Relaxed structures: Cd3ZnSSe3

One point defect at a time was put into Cd3ZnSSe3: Zn vacancy; Se vacancy; Cd vacancy. The perfect cell has 32 atoms. Its lattice was held, and the atoms relaxed.

Cd3ZnSSe3 (R3m), relaxed in PBE:
{"group": "R3m", "cell": {"a": 8.511, "c": 10.376}, "sites": [["Cd", "9b", 0.1701, 0.3402, 0.3363], ["S", "3a", 0, 0, 0.7617], ["Se", "9b", 0.0167, 0.5083, 0.7458], ["Zn", "3a", 0, 0, 0.9919]]}

A neutral Zn vacancy in Cd3ZnSSe3 (R3m), 32-atom cell, spin-polarized, relaxed in PBE:
{"group": "R3m", "cell": {"a": 17.022, "c": 10.376}, "sites": [["Cd", "9b", 0.0798, 0.1596, 0.6675], ["Cd", "9b", 0.173, 0.0865, 0.3302], ["Cd", "18c", 0.0005, 0.2468, 0.0079], ["S", "3a", 0, 0, 0.7513], ["S", "9b", 0.0008, 0.5004, 0.7625], ["Se", "9b", 0.0875, 0.1749, 0.4097], ["Se", "9b", 0.1514, 0.0757, 0.0786], ["Se", "18c", 0.0875, 0.4134, 0.4142], ["Zn", "9b", 0.167, 0.3339, 0.3262]]}

A neutral Se vacancy in Cd3ZnSSe3 (R3m), 32-atom cell, relaxed in PBE:
31
Lattice="0 0 10.376 -8.5108 -4.9137 3.4587 8.5108 -4.9137 3.4587" pbc="T T T"
Cd -2.14 -1.236 3.433
Cd 4.184 -4.84 3.564
Se -2.035 -6.06 4.305
Se 0.009 -2.569 4.29
S -4.258 -2.458 4.374
Se -6.51 -6.039 4.465
Zn -3.789 -2.188 6.611
Cd 2.09 -6.188 6.893
Cd -2.179 -6.257 6.994
Cd 0.017 -2.408 6.97
Cd -6.509 -5.687 7.245
Se -2.234 -3.662 7.76
Se 2.245 -3.647 7.763
Se 0.025 -7.532 7.924
S -4.375 -7.286 7.901
Cd -6.602 -3.812 9.77
Zn -4.245 -7.328 10.286
Cd -2.099 -3.784 10.482
Cd 2.002 -3.672 10.453
Cd 0.331 -7.708 10.704
Se -4.411 -4.971 11.102
Se -2.031 -1.172 11.146
Se -2.22 -8.535 11.208
Se 4.222 -5.017 11.219
S 0.013 -5.06 11.36
S -8.499 -4.907 11.353
Zn 0.042 -4.926 13.744
Zn -8.462 -4.886 13.753
Cd -4.314 -4.923 13.811
Cd -2.077 -8.609 13.887
Se 2 -6.248 14.561

A neutral Cd vacancy in Cd3ZnSSe3 (R3m), 32-atom cell, spin-polarized, relaxed in PBE:
31
Lattice="0 0 10.376 -8.5108 -4.9137 3.4587 8.5108 -4.9137 3.4587" pbc="T T T"
Se -1.948 -1.125 0.992
Cd -4.227 -4.771 3.546
Cd 2.094 -1.307 3.496
Cd 4.341 -4.875 3.562
Se -0.151 -2.529 4.161
Se 2.054 -6.069 4.311
S -4.209 -2.43 4.5
Zn -4.298 -2.481 6.82
Cd -0.04 -2.404 6.817
Cd -2.168 -6.159 6.935
Cd 2.265 -6.189 7.004
Se 6.245 -3.78 7.619
Se 0.016 -7.483 7.722
Se 2.214 -3.595 7.706
Se -6.325 -3.652 7.751
Se -2.241 -3.612 7.777
S -4.266 -7.347 7.901
S -0.023 -0.013 7.872
Zn -4.202 -7.372 10.306
Cd 6.409 -3.747 10.275
Zn -0.025 -0.014 10.276
Cd -0.085 -7.36 10.414
Cd -6.431 -3.713 10.425
Cd 2.094 -3.712 10.394
Cd -2.051 -3.63 10.479
Se -4.229 -5.014 11.228
Se 4.263 -5.048 11.236
S 0.015 -4.935 11.359
Zn 0.026 -4.866 13.765
Se -6.472 -6.072 14.639
Se -2.007 -6.112 14.624
